Sc4MgAg (P4/mmm)

This crystal was built from Ca4MgAg (P4/mmm) by replacing Ca by Sc.

r2SCAN: meta-GGA DFT (our DFT code), gave the structure
PBEsol: plane-wave DFT (our DFT code), relaxed for itself

Computing times, on virtual CPUs of a shared AMD EPYC server
Method | k-points | One run
r2SCAN (our DFT code) | 12×12×3 | 64 s on 1 CPU
PBEsol (our DFT code) | 12×12×3 | 22 s on 1 CPU
r2SCAN-L (VASP) | 12×12×3 | not given
r2SCAN+SOC (our DFT code) | 12×12×3 | 65 s on 2 CPUs
HSE06 (our DFT code) | 10×10×3 | 66 s on 4 CPUs
One run is the wall time to compute the 6-atom cell from scratch, at fixed geometry with those k-points, plus any analysis of its bands, orbitals and charges, which differs between methods.

The plasma energy is the unscreened one, from the bands' slopes on the Fermi surface, which was sampled on a fine grid of its own, and not on the k-mesh. It is not the plasmon's energy, which is shifted by transitions between bands. Among metals that have been measured, Drude fits to optical data mostly come within 10% of such values for simple and noble metals. They are up to about 40% lower for transition metals and their compounds, and lower still for strongly correlated ones. The mean over directions is a root mean square, and can be far from the value in any one direction: here the values in the basal plane and along c differ by a factor of up to 1.7. The product ρλ of resistivity and mean free path follows from the Fermi surface alone, which was sampled on a fine grid of its own, and not on the k-mesh. It assumes one mean free path λ for all electrons, and gives neither ρ nor λ by itself. The smaller it is, the less resistivity a thin film's or wire's surfaces add. As a guide to real films it is rough: among metals that have been measured, fits to resistivity against thickness match it for some, and are larger for most, at times tenfold. The mean over directions is a harmonic one, and can be far from the value in any one direction: here the values in the basal plane and along c differ by a factor of up to 2.3.

Formation energy (eV/atom): r2SCAN gives −0.079, PBEsol gives −0.078
Volume per atom (Å³): r2SCAN gives 23.01, PBEsol gives 22.17
Drude plasma energy (mean over directions), in eV: r2SCAN gives 3.26, PBEsol gives 3.02
Resistivity times mean free path, ρλ (mean over directions), in 10⁻¹⁶ Ω m²: r2SCAN gives 11.8, PBEsol gives 12.0

It has no band gap in r2SCAN, and the states at the Fermi level are mainly Sc d. It has none in HSE06 either.

At 0 K, r2SCAN finds no imaginary vibration in a supercell of 192 atoms.

The crystal is tetragonal, P4/mmm (No. 123), with a = 3.278 Å, c = 12.850 Å. Its sites are Mg 1a (0, 0, 0); Sc 2g (0, 0, 0.3560), 2h (1/2, 1/2, 0.1738); Ag 1d (1/2, 1/2, 1/2).